Computed properties of Hf2ZrNbN4 (I-4m2)

The starting structure is that of HfN (Fm-3m), with 1/4 of the Hf replaced by Zr and 1/4 of the Hf replaced by Nb in one ordered arrangement.

Structure relaxed by PBEsol in a DFT program. Relaxed separately: the machine-learned potential SevenNet-l3i5 and r2SCAN.

Computing times, on virtual CPUs of a shared Intel Xeon (Granite Rapids) server
Method | k-points | One run
PBEsol | 11×11×11 | 2.8 min on 1 CPU
r2SCAN | 11×11×11 | 2.6 min on 1 CPU
SevenNet-l3i5 | n/a | under 1 s on 1 CPU
One run is the wall time to compute the 8-atom cell from scratch, at fixed geometry with those k-points, plus any analysis of its bands, orbitals and charges, which differs between methods.

The resistivity is only the part that phonons cause in a perfect, ordered crystal, by the Boltzmann equation with harmonic phonons and no thermal expansion. In tests, half of 39 compounds measured 1.2 to 2 times PBEsol's, in part from their defects. A third measured more, carbides often several times as much, and a few somewhat less. Spin-orbit coupling is left out, and can matter with Hf: in tests with Ta, W, Re, Ir and Pt, leaving it out put the resistivity 4 to 36% low. With a mean free path under about 3 nm a real metal's resistivity begins to saturate. That is left out, and may be why PBEsol puts titanium's and vanadium's about 25% high. The mean over directions is the inverse of the mean conductivity, and is near a polycrystal's value.

The crystal is tetragonal (I-4m2). Its primitive cell in extended XYZ format, in Å:
8
Lattice="-2.2429 2.2429 4.4843 2.2429 -2.2429 4.4843 2.2429 2.2429 -4.4843" pbc="T T T"
N 0 0 2.265
N 2.243 0 0.027
N 0 0 6.703
N 2.243 0 4.457
Zr 0 0 0
Nb 0 2.243 2.242
Hf 0 0 4.484
Hf 2.243 0 2.242

Method | Formation energy (eV/atom) | Volume per atom (Å³) | Resistivity from phonons at 300 K (mean over directions), in μΩ cm | Bulk modulus (GPa)
PBEsol | −1.716 | 11.28 | 28.8 | 290
SevenNet-l3i5 | −1.577 | 11.66 | n/a | 272
r2SCAN | −1.713 | 11.51 | n/a | 283

It has no band gap in PBEsol, and the states at the Fermi level are mainly Nb d and Hf d.

At 0 K, PBEsol finds no imaginary vibration in a supercell of 216 atoms.